Relaxed structures: WSTe

A uniaxial stress strained WSTe along [11-20]. Positive strain is tensile. The atoms and the rest of the lattice relaxed, so that the only stress is the imposed one.

WSTe (P-6m2), +1.2% uniaxial strain along [11-20], relaxed in PBE+D3(BJ) (GPAW):
{"group": "Amm2", "cell": {"a": 12.922, "b": 3.347, "c": 5.714}, "sites": [["S", "4c", 0.1175, 0, 0.3322], ["Te", "4c", 0.3532, 0, 0.668], ["W", "2a", 0, 0, 0.6663], ["W", "2b", 0.5, 0, 0.3333]]}

WSTe (P-6m2), +2.4% uniaxial strain along [11-20], relaxed in PBE+D3(BJ) (GPAW):
{"group": "Amm2", "cell": {"a": 12.9, "b": 3.387, "c": 5.699}, "sites": [["S", "4c", 0.1172, 0, 0.3309], ["Te", "4c", 0.3534, 0, 0.6694], ["W", "2a", 0, 0, 0.6659], ["W", "2b", 0.5, 0, 0.3334]]}

WSTe (P-6m2), +3.6% uniaxial strain along [11-20], relaxed in PBE+D3(BJ) (GPAW):
{"group": "Amm2", "cell": {"a": 12.877, "b": 3.427, "c": 5.684}, "sites": [["S", "4c", 0.1169, 0, 0.3293], ["Te", "4c", 0.3536, 0, 0.6712], ["W", "2a", 0, 0, 0.6651], ["W", "2b", 0.5, 0, 0.3338]]}

WSTe (P-6m2), +3.6% uniaxial strain along [11-20], other dimensions held, relaxed in PBE+D3(BJ) (GPAW):
{"group": "Amm2", "cell": {"a": 12.942, "b": 3.427, "c": 5.729}, "sites": [["S", "4c", 0.1162, 0, 0.3301], ["Te", "4c", 0.3547, 0, 0.6704], ["W", "2a", 0, 0, 0.6653], ["W", "2b", 0.5, 0, 0.3338]]}
